Relaxed structures: ScGaAlN3

One point defect at a time was put into ScGaAlN3: N vacancy (next to 2 Al and 2 Ga); Sc-on-Al antisite; Ga-on-Sc antisite. The perfect cell has 24 atoms. Its lattice was held, and the atoms relaxed.

ScGaAlN3 (Cmc21), relaxed in r2SCAN:
{"group": "Cmc2_1", "cell": {"a": 3.261, "b": 17.319, "c": 5.047}, "sites": [["Al", "4a", 0, 0.4498, 0.0058], ["Ga", "4a", 0, 0.1042, 0.004], ["N", "4a", 0, 0.0981, 0.6167], ["N", "4a", 0, 0.215, 0.0913], ["N", "4a", 0, 0.4471, 0.6301], ["Sc", "4a", 0, 0.2166, 0.5121]]}

ScGaAlN3 (Cmc21), relaxed in PBEsol:
{"group": "Cmc2_1", "cell": {"a": 3.26, "b": 17.29, "c": 5.038}, "sites": [["Al", "4a", 0, 0.4495, 0.0062], ["Ga", "4a", 0, 0.1046, 0.0043], ["N", "4a", 0, 0.0987, 0.6165], ["N", "4a", 0, 0.2156, 0.0923], ["N", "4a", 0, 0.4468, 0.6293], ["Sc", "4a", 0, 0.2167, 0.5113]]}

A neutral N vacancy (next to 2 Al and 2 Ga) in ScGaAlN3 (Cmc21), 24-atom cell, relaxed in r2SCAN:
23
Lattice="-3.2615 0 5.0475 -3.2615 0 -5.0475 -1.6307 -8.6597 0" pbc="T T T"
N -3.265 -1.694 -3.111
N -4.895 -4.948 -2.961
Sc -3.255 -3.755 -2.597
Ga -4.895 -6.858 -2.532
Al -4.892 -0.877 -2.536
N -4.886 -6.982 -0.578
N -4.892 -0.911 -0.65
N -3.252 -3.708 -0.466
N -6.53 -3.716 -0.45
Sc -4.886 -4.895 -0.081
Sc -1.636 -4.893 -0.052
Ga -6.571 -1.751 -0.076
Ga -3.212 -1.749 -0.071
Al -6.524 -7.805 -0.015
Al -3.263 -7.787 -0.007
N -6.523 -7.76 1.9
N -3.262 -7.758 1.872
N -3.257 -1.698 1.94
N -4.89 -4.953 2.058
Al -4.891 -0.901 2.442
Ga -4.891 -6.854 2.514
Sc -3.269 -3.756 2.467
N -4.9 -6.983 4.47

A neutral N vacancy (next to 2 Al and 2 Ga) in ScGaAlN3 (Cmc21), 24-atom cell, relaxed in PBEsol:
23
Lattice="-3.2599 0 5.0381 -3.2599 0 -5.0381 -1.6299 -8.645 0" pbc="T T T"
N -3.265 -1.698 -3.106
N -4.895 -4.93 -2.954
Sc -3.251 -3.75 -2.595
Ga -4.892 -6.841 -2.529
Al -4.889 -0.88 -2.532
N -4.883 -6.963 -0.576
N -4.889 -0.917 -0.641
N -3.249 -3.708 -0.473
N -6.533 -3.716 -0.45
Sc -4.885 -4.883 -0.088
Ga -6.575 -1.758 -0.074
Ga -3.205 -1.759 -0.066
Al -6.519 -7.788 -0.015
Al -3.259 -7.773 -0.013
Sc -1.638 -4.883 -0.043
N -6.518 -7.742 1.903
N -3.259 -7.741 1.871
N -3.253 -1.703 1.938
N -4.888 -4.937 2.037
Al -4.888 -0.904 2.444
Ga -4.886 -6.834 2.505
Sc -3.272 -3.75 2.466
N -4.894 -6.961 4.462

A neutral Sc-on-Al antisite in ScGaAlN3 (Cmc21), 24-atom cell, relaxed in r2SCAN:
24
Lattice="-3.2615 0 5.0475 -3.2615 0 -5.0475 -1.6307 -8.6597 0" pbc="T T T"
N -3.371 -1.789 -3.121
N -4.911 -4.944 -3.017
Ga -4.894 -6.817 -2.551
Sc -3.286 -3.786 -2.596
Al -4.893 -0.888 -2.528
N -4.871 -6.954 -0.608
N -4.893 -0.916 -0.6
N -1.63 -0.909 -0.557
N -3.273 -3.741 -0.484
N -6.515 -3.745 -0.443
Al -6.521 -7.744 -0.075
Sc -1.639 -4.91 -0.075
Al -3.261 -7.779 0.005
Sc -4.887 -4.914 -0.033
Ga -6.542 -1.837 -0.011
Ga -3.243 -1.843 -0.02
N -6.518 -7.565 1.787
N -3.262 -7.744 1.902
N -3.152 -1.789 1.92
N -4.877 -4.912 2.072
Sc -4.891 -0.851 2.432
Ga -4.887 -6.811 2.499
Sc -3.239 -3.771 2.487
N -4.911 -6.957 4.439

A neutral Sc-on-Al antisite in ScGaAlN3 (Cmc21), 24-atom cell, relaxed in PBEsol:
24
Lattice="-3.2599 0 5.0381 -3.2599 0 -5.0381 -1.6299 -8.645 0" pbc="T T T"
N -3.363 -1.792 -3.112
N -4.908 -4.927 -3.014
Sc -3.283 -3.78 -2.588
Ga -4.891 -6.802 -2.545
Al -4.891 -0.889 -2.528
N -4.869 -6.935 -0.602
N -4.891 -0.918 -0.6
N -1.63 -0.908 -0.564
N -3.271 -3.741 -0.486
N -6.511 -3.745 -0.447
Al -6.518 -7.73 -0.075
Sc -1.638 -4.9 -0.069
Al -3.259 -7.763 0.004
Sc -4.884 -4.904 -0.032
Ga -6.54 -1.836 -0.015
Ga -3.241 -1.843 -0.023
N -6.515 -7.558 1.792
N -3.26 -7.726 1.904
N -3.157 -1.792 1.919
N -4.875 -4.896 2.063
Sc -4.888 -0.856 2.425
Ga -4.885 -6.795 2.495
Sc -3.238 -3.766 2.485
N -4.908 -6.937 4.435

A neutral Ga-on-Sc antisite in ScGaAlN3 (Cmc21), 24-atom cell, relaxed in r2SCAN:
24
Lattice="-3.2615 0 5.0475 -3.2615 0 -5.0475 -1.6307 -8.6597 0" pbc="T T T"
N -3.261 -1.72 -3.097
N -4.891 -4.957 -2.988
Sc -3.231 -3.791 -2.607
Ga -4.893 -6.871 -2.547
Al -4.898 -0.885 -2.544
N -4.895 -6.972 -0.595
N -4.91 -0.919 -0.641
N -1.611 -0.883 -0.649
N -6.595 -3.774 -0.47
N -3.19 -3.765 -0.468
Sc -4.892 -4.922 -0.131
Al -6.525 -7.759 -0.016
Al -3.261 -7.746 -0.011
Ga -1.63 -4.862 0.041
Ga -6.542 -1.836 -0.011
Ga -3.241 -1.814 -0.023
N -6.513 -7.744 1.88
N -3.273 -7.748 1.887
N -4.892 -4.955 1.936
N -3.261 -1.724 1.935
Sc -3.291 -3.791 2.435
Ga -4.894 -6.808 2.513
Al -4.886 -0.876 2.496
N -4.893 -6.794 4.501

A neutral Ga-on-Sc antisite in ScGaAlN3 (Cmc21), 24-atom cell, relaxed in PBEsol:
24
Lattice="-3.2599 0 5.0381 -3.2599 0 -5.0381 -1.6299 -8.645 0" pbc="T T T"
N -3.26 -1.727 -3.09
N -4.889 -4.94 -2.977
Sc -3.229 -3.785 -2.6
Ga -4.89 -6.853 -2.54
Al -4.895 -0.888 -2.541
N -4.893 -6.951 -0.59
N -4.907 -0.922 -0.635
N -1.61 -0.886 -0.643
N -1.631 -6.777 -0.545
N -6.588 -3.773 -0.476
N -3.192 -3.763 -0.473
Sc -4.89 -4.91 -0.131
Al -6.523 -7.743 -0.018
Al -3.258 -7.73 -0.012
Ga -1.629 -4.852 0.04
Ga -6.538 -1.84 -0.013
Ga -3.24 -1.816 -0.026
N -6.51 -7.727 1.881
N -3.271 -7.73 1.889
N -4.89 -4.938 1.928
N -3.259 -1.731 1.932
Sc -3.289 -3.786 2.431
Ga -4.892 -6.792 2.507
Al -4.883 -0.879 2.489
